Computed properties of Y4Ni3PtSb4 (P-43m)

This crystal was derived from YNiSb (F-43m) by replacing 25% of the Ni by Pt in an ordered pattern.

How was it computed?
We optimised the atoms and lattice with plane-wave PBE, keeping the symmetry. For comparison we relaxed it with the machine-learned potential SevenNet-l3i5 and r2SCAN+rVV10.

Computing times, on virtual CPUs of a shared Intel Xeon (Granite Rapids) server
Method | k-points | One run
PBE | 4×4×4 | 57 s on 1 CPU
r2SCAN+rVV10 | 4×4×4 | 56 s on 1 CPU
SevenNet-l3i5 | n/a | under 1 s on 1 CPU
One run is the wall time to compute the 12-atom cell from scratch, at fixed geometry with those k-points, plus any analysis of its bands, orbitals and charges, which differs between methods.

The properties listed below are for a state with no moment on Ni. Spin-orbit coupling is left out of the properties listed below, though the crystal holds Pt.

Where are the atoms?
data_Y4Ni3PtSb4
_symmetry_space_group_name_H-M 'P-43m'
_symmetry_Int_Tables_number 215
_cell_length_a 6.435
_cell_length_b 6.435
_cell_length_c 6.435
_cell_angle_alpha 90
_cell_angle_beta 90
_cell_angle_gamma 90
loop_
_atom_site_label
_atom_site_fract_x
_atom_site_fract_y
_atom_site_fract_z
Pt1 0.5 0.5 0.5
Ni1 0 0 0.5
Y1 0.246 0.246 0.246
Sb1 0.246 0.246 0.754

What does the calculation predict?
Property | Method and value
Band gap (eV) | PBE gives 0.07, r2SCAN+rVV10 gives 0.15
Formation energy (eV/atom) | PBE gives −0.975, SevenNet-l3i5 gives −0.995, r2SCAN+rVV10 gives −1.083
Volume per atom (Å³) | PBE gives 22.20, SevenNet-l3i5 gives 22.14, r2SCAN+rVV10 gives 21.61
Bulk modulus (GPa) | PBE gives 92, SevenNet-l3i5 gives 99, r2SCAN+rVV10 gives 103

The PBE gap is so narrow that the bands may be crossed or inverted.

What is known of its stability?
At 0 K, PBE finds no imaginary vibration at the zone centre. Its PBE energy of mixing from YNiSb and YPtSb in the F-43m structure is +10 meV/atom.